Relaxed structures: ZrGeTe

Films of ZrGeTe with (100) faces were cut to different thicknesses. Each has the bulk's composition, and bare surfaces. The in-plane lattice was held at the bulk's, and all atoms relaxed.

ZrGeTe (P4/nmm), relaxed in PBE:
{"group": "P4/nmm", "origin": 2, "cell": {"a": 3.897, "c": 8.682}, "sites": [["Ge", "2a", 0.25, 0.75, 0], ["Te", "2c", 0.25, 0.25, 0.3785], ["Zr", "2c", 0.25, 0.25, 0.752]]}

ZrGeTe (P4/nmm), relaxed in r2SCAN:
{"group": "P4/nmm", "origin": 2, "cell": {"a": 3.882, "c": 8.73}, "sites": [["Ge", "2a", 0.25, 0.75, 0], ["Te", "2c", 0.25, 0.25, 0.3751], ["Zr", "2c", 0.25, 0.25, 0.7552]]}

The (100) surface of ZrGeTe (P4/nmm), 3.8 Å film, relaxed in PBE:
6
Lattice="3.8959 0 0 0 8.6898 0 0 0 14.9244" pbc="T T F"
Te 0 4.026 5.663
Ge 1.948 8.084 6.969
Zr 1.948 2.568 7.284
Zr 0 6.122 7.64
Ge 0 0.606 7.955
Te 1.948 4.664 9.261

The (100) surface of ZrGeTe (P4/nmm), 3.8 Å film, relaxed in r2SCAN:
6
Lattice="3.8732 0 0 0 8.7968 0 0 0 14.9244" pbc="T T F"
Te 0 4.066 5.697
Ge 1.937 8.195 6.986
Zr 1.937 2.576 7.29
Zr 0 6.221 7.634
Ge 0 0.601 7.938
Te 1.937 4.731 9.227

The (100) surface of ZrGeTe (P4/nmm), 5.8 Å film, relaxed in PBE:
9
Lattice="3.8959 0 0 0 8.6898 0 0 0 16.8487" pbc="T T F"
Te 0 3.381 6.357
Ge 1.948 8.593 6.54
Zr 0 6.505 6.674
Ge 0 0.015 8.424
Zr 1.948 2.321 8.424
Te 1.948 5.295 8.424
Zr 0 6.505 10.175
Ge 1.948 8.593 10.308
Te 0 3.381 10.492

The (100) surface of ZrGeTe (P4/nmm), 5.8 Å film, relaxed in r2SCAN:
9
Lattice="3.8732 0 0 0 8.7968 0 0 0 16.8487" pbc="T T F"
Te 0 3.428 6.361
Ge 1.937 8.666 6.581
Zr 0 6.604 6.708
Ge 0 0.024 8.424
Zr 1.937 2.369 8.424
Te 1.937 5.348 8.424
Zr 0 6.604 10.14
Ge 1.937 8.666 10.267
Te 0 3.428 10.488

The (100) surface of ZrGeTe (P4/nmm), 7.7 Å film, relaxed in PBE:
12
Lattice="3.8959 0 0 0 8.6898 0 0 0 18.7731" pbc="T T F"
Te 0 3.394 6.22
Ge 1.948 8.488 6.535
Zr 0 6.445 6.767
Zr 1.948 2.258 8.192
Ge 0 0.001 8.352
Te 1.948 5.372 8.563
Te 0 3.318 10.211
Ge 1.948 8.688 10.421
Zr 0 6.432 10.581
Zr 1.948 2.244 12.007
Ge 0 0.202 12.239
Te 1.948 5.296 12.553

The (100) surface of ZrGeTe (P4/nmm), 7.7 Å film, relaxed in r2SCAN:
12
Lattice="3.8732 0 0 0 8.7968 0 0 0 18.7731" pbc="T T F"
Te 0 3.479 6.189
Ge 1.937 8.597 6.569
Zr 0 6.545 6.834
Zr 1.937 2.295 8.123
Ge 0 0.023 8.329
Te 1.937 5.473 8.614
Te 0 3.324 10.159
Ge 1.937 8.774 10.444
Zr 0 6.502 10.65
Zr 1.937 2.252 11.939
Ge 0 0.2 12.204
Te 1.937 5.318 12.584

The (100) surface of ZrGeTe (P4/nmm), 9.6 Å film, relaxed in PBE:
15
Lattice="3.8959 0 0 0 8.6898 0 0 0 20.6974" pbc="T T F"
Te 0 3.364 6.289
Ge 1.948 8.54 6.49
Zr 0 6.514 6.711
Zr 1.948 2.259 8.268
Ge 0 0.042 8.359
Te 1.948 5.338 8.455
Ge 1.948 0.04 10.349
Te 0 3.254 10.349
Zr 0 6.56 10.349
Te 1.948 5.338 12.243
Ge 0 0.042 12.338
Zr 1.948 2.259 12.43
Zr 0 6.514 13.987
Ge 1.948 8.54 14.208
Te 0 3.364 14.409

The (100) surface of ZrGeTe (P4/nmm), 9.6 Å film, relaxed in r2SCAN:
15
Lattice="3.8732 0 0 0 8.7968 0 0 0 20.6974" pbc="T T F"
Te 0 3.408 6.294
Ge 1.937 8.62 6.538
Zr 0 6.608 6.746
Zr 1.937 2.281 8.256
Ge 0 0.043 8.37
Te 1.937 5.414 8.475
Ge 1.937 0.053 10.349
Te 0 3.267 10.349
Zr 0 6.665 10.349
Te 1.937 5.414 12.222
Ge 0 0.043 12.328
Zr 1.937 2.281 12.441
Zr 0 6.608 13.951
Ge 1.937 8.62 14.159
Te 0 3.408 14.403
